Relaxed structures: CuTe

Films of CuTe with (110) faces were cut to different thicknesses. Each has the bulk's composition, and bare surfaces. The in-plane lattice was held at the bulk's, and all atoms relaxed.

The (110) surface of CuTe (Fm-3m), 3.8 Å film, relaxed in PBEsol (GPAW):
4
Lattice="3.8126 0 0 0 5.3918 0 0 0 14.9077" pbc="T T F"
Te 1.906 0 6.406
Cu 1.906 2.696 6.823
Cu 0 0 8.084
Te 0 2.696 8.502

The (110) surface of CuTe (Fm-3m), 5.7 Å film, relaxed in PBEsol (GPAW):
6
Lattice="3.8126 0 0 0 5.3918 0 0 0 16.8153" pbc="T T F"
Te 1.906 0 6.542
Cu 1.906 2.696 6.658
Cu 0 0 8.408
Te 0 2.696 8.408
Cu 1.906 2.696 10.157
Te 1.906 0 10.273

The (110) surface of CuTe (Fm-3m), 7.6 Å film, relaxed in PBEsol (GPAW):
8
Lattice="3.8126 0 0 0 5.3918 0 0 0 18.723" pbc="T T F"
Te 1.906 0 6.502
Cu 1.906 2.696 6.653
Cu 0 0 8.293
Te 0 2.696 8.424
Te 1.906 0 10.299
Cu 1.906 2.696 10.43
Cu 0 0 12.07
Te 0 2.696 12.221

The (110) surface of CuTe (Fm-3m), 9.5 Å film, relaxed in PBEsol (GPAW):
10
Lattice="3.8126 0 0 0 5.3918 0 0 0 20.6306" pbc="T T F"
Te 1.906 0 6.572
Cu 1.906 2.696 6.682
Cu 0 0 8.352
Te 0 2.696 8.441
Te 1.906 0 10.315
Cu 1.906 2.696 10.315
Te 0 2.696 12.19
Cu 0 0 12.279
Cu 1.906 2.696 13.949
Te 1.906 0 14.059
